Relaxed structures: ScTe

The amount of B in ScTe was varied, by putting it in place of one Te atom in cells of 36, 16 and 8 atoms. In each cell the atoms and the lattice relaxed.

ScTe (P63/mmc), relaxed in WC (ABINIT):
{"group": "P6_3/mmc", "cell": {"a": 4.059, "c": 6.93}, "sites": [["Sc", "2a", 0, 0, 0], ["Te", "2c", "1/3", "2/3", 0.25]]}

ScTe (P63/mmc), relaxed in rSCAN (VASP):
{"group": "P6_3/mmc", "cell": {"a": 4.143, "c": 6.914}, "sites": [["Sc", "2a", 0, 0, 0], ["Te", "2c", "1/3", "2/3", 0.25]]}

ScTe (P63/mmc), relaxed in HSE06 (our DFT code):
{"group": "P6_3/mmc", "cell": {"a": 4.112, "c": 6.902}, "sites": [["Sc", "2a", 0, 0, 0], ["Te", "2c", "1/3", "2/3", 0.25]]}

ScTe (P63/mmc), relaxed in HISS (our DFT code):
{"group": "P6_3/mmc", "cell": {"a": 4.208, "c": 6.675}, "sites": [["Sc", "2a", 0, 0, 0], ["Te", "2c", "1/3", "2/3", 0.25]]}

B substituting for Te in ScTe (P63/mmc), 5.56% B, relaxed in r2SCAN (our DFT code):
{"group": "R3m", "cell": {"a": 12.444, "c": 20.395}, "sites": [["B", "3a", 0, 0, 0.0255], ["Sc", "9b", 0.182, 0.091, 0.101], ["Sc", "9b", 0.1823, 0.0912, 0.9507], ["Sc", "9b", 0.2203, 0.1102, 0.4463], ["Sc", "9b", 0.2218, 0.4436, 0.2786], ["Sc", "9b", 0.2221, 0.1111, 0.2792], ["Sc", "9b", 0.2222, 0.1111, 0.7768], ["Te", "3a", 0, 0, 0.3626], ["Te", "3a", 0, 0, 0.6942], ["Te", "9b", 0.1038, 0.5519, 0.5237], ["Te", "9b", 0.1049, 0.5524, 0.1975], ["Te", "9b", 0.1105, 0.2211, 0.1959], ["Te", "18c", 0.0044, 0.3376, 0.6947]]}

B substituting for Te in ScTe (P63/mmc), 5.56% B, relaxed in PBEsol (our DFT code):
{"group": "R3m", "cell": {"a": 12.159, "c": 20.415}, "sites": [["B", "3a", 0, 0, 0.6916], ["Sc", "9b", 0.1843, 0.0921, 0.7675], ["Sc", "9b", 0.1848, 0.0924, 0.6168], ["Sc", "9b", 0.2195, 0.1098, 0.114], ["Sc", "9b", 0.2207, 0.1103, 0.9454], ["Sc", "9b", 0.2207, 0.4414, 0.9453], ["Sc", "9b", 0.2222, 0.4444, 0.1102], ["Te", "3a", 0, 0, 0.0299], ["Te", "3a", 0, 0, 0.3603], ["Te", "9b", 0.1019, 0.551, 0.19], ["Te", "9b", 0.1034, 0.5517, 0.8652], ["Te", "9b", 0.1103, 0.2205, 0.8619], ["Te", "18c", 0.0007, 0.3295, 0.6948]]}

B substituting for Te in ScTe (P63/mmc), 5.56% B, relaxed in HSE06 (our DFT code):
{"group": "R3m", "cell": {"a": 12.41, "c": 20.25}, "sites": [["B", "3a", 0, 0, 0.025], ["Sc", "9b", 0.1808, 0.0904, 0.1012], ["Sc", "9b", 0.1813, 0.0906, 0.95], ["Sc", "9b", 0.2197, 0.1098, 0.4463], ["Sc", "9b", 0.2216, 0.1108, 0.2796], ["Sc", "9b", 0.2218, 0.4436, 0.279], ["Sc", "9b", 0.2221, 0.4442, 0.4432], ["Te", "3a", 0, 0, 0.3626], ["Te", "3a", 0, 0, 0.6944], ["Te", "9b", 0.1026, 0.5513, 0.5227], ["Te", "9b", 0.1043, 0.5521, 0.1981], ["Te", "9b", 0.1108, 0.2215, 0.1963], ["Te", "18c", 0.0048, 0.338, 0.6948]]}

B substituting for Te in ScTe (P63/mmc), 5.56% B, relaxed in HISS (our DFT code):
{"group": "R3m", "cell": {"a": 12.48, "c": 20.081}, "sites": [["B", "3a", 0, 0, 0.6918], ["Sc", "9b", 0.18, 0.09, 0.7681], ["Sc", "9b", 0.1805, 0.0902, 0.6165], ["Sc", "9b", 0.2206, 0.1103, 0.1126], ["Sc", "9b", 0.2217, 0.1109, 0.9469], ["Sc", "9b", 0.2218, 0.4436, 0.9459], ["Sc", "9b", 0.222, 0.111, 0.4428], ["Te", "3a", 0, 0, 0.0294], ["Te", "3a", 0, 0, 0.3608], ["Te", "9b", 0.103, 0.5515, 0.1894], ["Te", "9b", 0.1048, 0.5524, 0.8644], ["Te", "9b", 0.1106, 0.2212, 0.8633], ["Te", "18c", 0.0053, 0.3381, 0.3614]]}

B substituting for Te in ScTe (P63/mmc), 12.5% B, relaxed in r2SCAN (our DFT code):
{"group": "Fmm2", "cell": {"a": 8.22, "b": 13.535, "c": 14.155}, "sites": [["B", "4a", 0, 0, 0.9566], ["Sc", "8c", 0, 0.1114, 0.0966], ["Sc", "8c", 0, 0.1254, 0.6301], ["Sc", "16e", 0.2063, 0.1136, 0.8859], ["Te", "4a", 0, 0, 0.4592], ["Te", "8b", 0.25, 0.25, 0.0424], ["Te", "8c", 0, 0.2366, 0.2927], ["Te", "8d", 0.2477, 0, 0.2086]]}

B substituting for Te in ScTe (P63/mmc), 12.5% B, relaxed in PBEsol (our DFT code):
{"group": "Fmm2", "cell": {"a": 8.09, "b": 13.39, "c": 13.919}, "sites": [["B", "4a", 0, 0, 0.9566], ["Sc", "8c", 0, 0.1119, 0.0974], ["Sc", "8c", 0, 0.126, 0.6307], ["Sc", "16e", 0.207, 0.1141, 0.8852], ["Te", "4a", 0, 0, 0.459], ["Te", "8b", 0.25, 0.25, 0.0424], ["Te", "8c", 0, 0.2337, 0.2928], ["Te", "8d", 0.2468, 0, 0.2086]]}

B substituting for Te in ScTe (P63/mmc), 12.5% B, relaxed in HSE06 (our DFT code):
{"group": "Fmm2", "cell": {"a": 8.187, "b": 13.479, "c": 14.088}, "sites": [["B", "4a", 0, 0, 0.9565], ["Sc", "8c", 0, 0.1115, 0.0956], ["Sc", "8c", 0, 0.1253, 0.6304], ["Sc", "16e", 0.2048, 0.114, 0.886], ["Te", "4a", 0, 0, 0.4593], ["Te", "8b", 0.25, 0.25, 0.0426], ["Te", "8c", 0, 0.2341, 0.2927], ["Te", "8d", 0.2476, 0, 0.2088]]}

B substituting for Te in ScTe (P63/mmc), 12.5% B, relaxed in HISS (our DFT code):
{"group": "Fmm2", "cell": {"a": 8.195, "b": 13.46, "c": 14.102}, "sites": [["B", "4a", 0, 0, 0.9564], ["Sc", "8c", 0, 0.1115, 0.0952], ["Sc", "8c", 0, 0.1252, 0.6301], ["Sc", "16e", 0.2042, 0.114, 0.8863], ["Te", "4a", 0, 0, 0.4593], ["Te", "8b", 0.25, 0.25, 0.0427], ["Te", "8c", 0, 0.2344, 0.2927], ["Te", "8d", 0.2481, 0, 0.2089]]}

B substituting for Te in ScTe (P63/mmc), 25% B, relaxed in r2SCAN (our DFT code):
8
Lattice="3.8703 0 0 -1.9352 3.3518 0 0 0 14.2265" pbc="T T T"
Sc 0 0 0.38
B 0 2.235 1.778
Sc 0 0 3.177
Te 1.935 1.117 5.2
Sc 0 0 7.024
Te 0 2.235 8.892
Sc 0 0 10.759
Te 1.935 1.117 12.584

B substituting for Te in ScTe (P63/mmc), 25% B, relaxed in PBEsol (our DFT code):
8
Lattice="3.7851 0 0 -1.8926 3.278 0 0 0 14.2092" pbc="T T T"
Sc 0 0 0.371
B 0 2.185 1.776
Sc 0 0 3.182
Te 1.893 1.093 5.16
Sc 0 0 7.005
Te 0 2.185 8.881
Sc 0 0 10.756
Te 1.893 1.093 12.601

B substituting for Te in ScTe (P63/mmc), 25% B, relaxed in WC (ABINIT):
8
Lattice="3.7986 0 0 -1.8993 3.2897 0 0 0 14.2098" pbc="T T T"
Sc 0 0 0.374
B 0 2.193 1.776
Sc 0 0 3.179
Te 1.899 1.097 5.164
Sc 0 0 7.006
Te 0 2.193 8.881
Sc 0 0 10.757
Te 1.899 1.097 12.598

B substituting for Te in ScTe (P63/mmc), 25% B, relaxed in rSCAN (VASP):
8
Lattice="3.8677 0 0 -1.9339 3.3496 0 0 0 14.2484" pbc="T T T"
Sc 0 0 0.385
B 0 2.233 1.781
Sc 0 0 3.177
Te 1.934 1.117 5.203
Sc 0 0 7.033
Te 0 2.233 8.905
Sc 0 0 10.778
Te 1.934 1.117 12.607

B substituting for Te in ScTe (P63/mmc), 25% B, relaxed in HSE06 (our DFT code):
8
Lattice="3.8436 0 0 -1.9218 3.3286 0 0 0 14.2617" pbc="T T T"
Sc 0 0 0.391
B 0 2.219 1.783
Sc 0 0 3.175
Te 1.922 1.11 5.22
Sc 0 0 7.044
Te 0 2.219 8.914
Sc 0 0 10.783
Te 1.922 1.11 12.607

B substituting for Te in ScTe (P63/mmc), 25% B, relaxed in HISS (our DFT code):
8
Lattice="3.8555 0 0 -1.9278 3.339 0 0 0 14.2137" pbc="T T T"
Sc 0 0 0.401
B 0 2.226 1.777
Sc 0 0 3.152
Te 1.928 1.113 5.223
Sc 0 0 7.026
Te 0 2.226 8.884
Sc 0 0 10.742
Te 1.928 1.113 12.544
